Computed properties of AgCuPdSn (I-4m2)

This crystal was modelled from AgInPdSn (I-4m2; itself made from AgIn3 by substitution) by replacing In by Cu.

Method
The geometry is from r2SCAN (our DFT code, 500 eV cutoff) under symmetry constraints. Values from PBEsol (our DFT code) follow a separate relaxation.

Computing times, on virtual CPUs of a shared Intel Xeon (Granite Rapids) server
Method | k-points | One run
r2SCAN (our DFT code) | 12×12×12 | 4.4 min on 1 CPU
r2SCAN (VASP) | 12×12×12 | not given
PBEsol (our DFT code) | 12×12×12 | 2.1 min on 1 CPU
r2SCAN+D3(BJ)-ATM (our DFT code) | 12×12×12 | 2.5 min on 1 CPU
One run is the wall time to compute the 4-atom cell from scratch, at fixed geometry with those k-points, plus any analysis of its bands, orbitals and charges, which differs between methods.

The plasma energy is the unscreened one, from the bands' slopes on the Fermi surface, which was sampled on a fine grid of its own, and not on the k-mesh. It is not the plasmon's energy, which is shifted by transitions between bands. Among metals that have been measured, Drude fits to optical data mostly come within 10% of such values for simple and noble metals. They are up to about 40% lower for transition metals and their compounds, and lower still for strongly correlated ones. The mean over directions is a root mean square. The product ρλ of resistivity and mean free path follows from the Fermi surface alone, which was sampled on a fine grid of its own, and not on the k-mesh. It assumes one mean free path λ for all electrons, and gives neither ρ nor λ by itself. The smaller it is, the less resistivity a thin film's or wire's surfaces add. As a guide to real films it is rough: among metals that have been measured, fits to resistivity against thickness match it for some, and are larger for most, at times tenfold. The mean over directions is a harmonic one.

Properties
Property | r2SCAN | PBEsol
Formation energy (eV/atom) | −0.125 | −0.179
Volume per atom (Å³) | 16.19 | 15.81
Drude plasma energy (mean over directions), in eV | 7.42 | 7.21
Resistivity times mean free path, ρλ (mean over directions), in 10⁻¹⁶ Ω m² | 8.9 | 8.9

It has no band gap in r2SCAN.

Stability
At 0 K, the machine-learned potential MACE-MPA-0 finds no imaginary vibration in a supercell of 32 atoms.

Structure
The crystal is tetragonal (I-4m2). Its primitive cell in fractional coordinates:
a, b, c = 4.896, 4.896, 4.896 Å; α, β, γ = 131.34°, 131.34°, 71.27°
Pd 0.5 0.5 0
Ag 0 0 0
Cu 0.25 0.75 0.5
Sn 0.75 0.25 0.5